Crystal record: Ba2SeF2 (I4/mmm)

The starting structure is a calculated one from the Alexandria database (agm002919916).

How was it computed?
r2SCAN: meta-GGA DFT (VASP), gave the structure
HSE06: hybrid DFT (VASP), relaxed for itself

Computing times, on virtual CPUs of a shared AMD EPYC server
Method | k-points | One run
r2SCAN (VASP) | 6×6×6 | not given
HLE17 (VASP) | 6×6×6 | not given
GLLB-SC (GPAW) | 6×6×6 | 2.2 min on 2 CPUs
HSE06 (VASP) | 4×4×4 | not given
ωB97X (VASP) | 4×4×4 | not given
One run is the wall time to compute the 5-atom cell from scratch, at fixed geometry with those k-points, plus any analysis of its bands, orbitals and charges, which differs between methods. Semilocal runs correct the energies, forces and stresses of HSE06 (VASP) and ωB97X (VASP) for a coarse k-mesh, and a single run's time leaves them out.

For the thermal conductivity, force constants were fitted to randomly displaced supercells, with k-meshes of their own, for the phonons' Boltzmann equation with three-phonon, four-phonon and isotope scattering. The crystal is perfect, ordered and at its 0 K volume, and conduction and scattering by electrons are left out. With r2SCAN or PBEsol, half of about 90 measured crystals came within a fifth and nine in ten within a factor of 2, not counting the softest and most anharmonic, for which no value is given. Heat that tunnels between modes is added, by Wigner's formula. Where no program gave Born charges under r2SCAN, PBEsol's were used, which in eleven tests changed a value by up to 4%. A learned potential lacks long-range dipole forces, and is typically 10 to 25% from DFT. The HSE06 k-mesh is coarse, which can put its gap about 0.05 eV off.

Where are the atoms?
The crystal is tetragonal, I4/mmm (No. 139), with a = 4.206 Å, c = 13.780 Å. Its sites are F 4d (0, 1/2, 1/4); Se 2a (0, 0, 0); Ba 4e (0, 0, 0.3642).

What is known of its stability?
At 0 K, r2SCAN finds no imaginary vibration at the zone centre.

What does the calculation predict?
Band gap (eV): r2SCAN gives 3.22, HSE06 gives 3.83
Formation energy (eV/atom): r2SCAN gives −3.453, HSE06 gives −3.312
Volume per atom (Å³): r2SCAN gives 24.38, HSE06 gives 24.43
Mean lattice thermal conductivity at 300 K (W/(m K)): r2SCAN gives 3.87

In r2SCAN the gap is direct; the valence edge is mainly Se p; the conduction edge is mainly Ba d and F p. ωB97X typically makes a semiconductor's gap 4.2 eV too wide. The hybrid ωB97X in the program VASP disagrees on the band gap, giving 8.32 eV. GLLB-SC in the program GPAW disagrees on the band gap, giving 5.56 eV.